Orthorhombic Hf4TiCrN6 from first principles

Hf4TiCrN6 was built from Hf2TiN3 (I4/mmm; itself made from HfN by substitution) by replacing 50% of the Ti by Cr in an ordered pattern.

Method
PBE: plane-wave DFT (VASP), gave the structure
PET-OMat-S: machine-learned potential, relaxed for itself
rSCAN: meta-GGA DFT (VASP), at the PBE geometry

Computing times, on virtual CPUs of a shared server
Method | k-points | One run
PBE (VASP) | 7×7×7 | 4.9 min on 16 CPUs
rSCAN (VASP) | 7×7×7 | 14 min on 12 CPUs
PET-OMat-S | n/a | under 1 s on 1 CPU
One run is the wall time to compute the 12-atom cell from scratch, at fixed geometry with those k-points, plus any analysis of its bands, orbitals and charges, which differs between methods.

The density of states is a broadened average over interpolated bands, and can be 20% or more from the value at the Fermi level itself. The spins were started parallel, and another order may lie lower.

Structure
The crystal is orthorhombic (Cmmm). Its primitive cell in POSCAR format:
Hf4TiCrN6
1.0
0 0 -4.4634
-4.4616 0 0
2.2308 6.6754 0
N Cr Ti Hf
6 1 1 4
Direct
0 0.335 0.6699
0.5 0.8329 0.6658
0 0 0
0.5 0.5 0
0.5 0.1671 0.3342
0 0.665 0.3301
0 0.5 0
0.5 0 0
0 0.1582 0.3163
0.5 0.6593 0.3187
0.5 0.3407 0.6813
0 0.8418 0.6837

Stability
At 0 K, PET-OMat-S finds no imaginary vibration in a supercell of 48 atoms. Its PBE energy of mixing from Hf2TiN3 and Hf2CrN3 in the I4/mmm structure is +3 meV/atom.

Properties
Property | Method and value
Formation energy (eV/atom) | PBE gives −1.540, PET-OMat-S gives −1.572
Spin moment per atom (μB) | PBE gives 0.24, rSCAN gives 0.28
Volume per atom (Å³) | PBE gives 11.08, PET-OMat-S gives 11.05
Bulk modulus (GPa) | PET-OMat-S gives 245
Density of states within 0.4 eV of E_F (states/eV per atom) | PBE gives 0.34, rSCAN gives 0.30

It has no band gap in PBE, and the states at the Fermi level are mainly Cr d, Ti d and Hf d.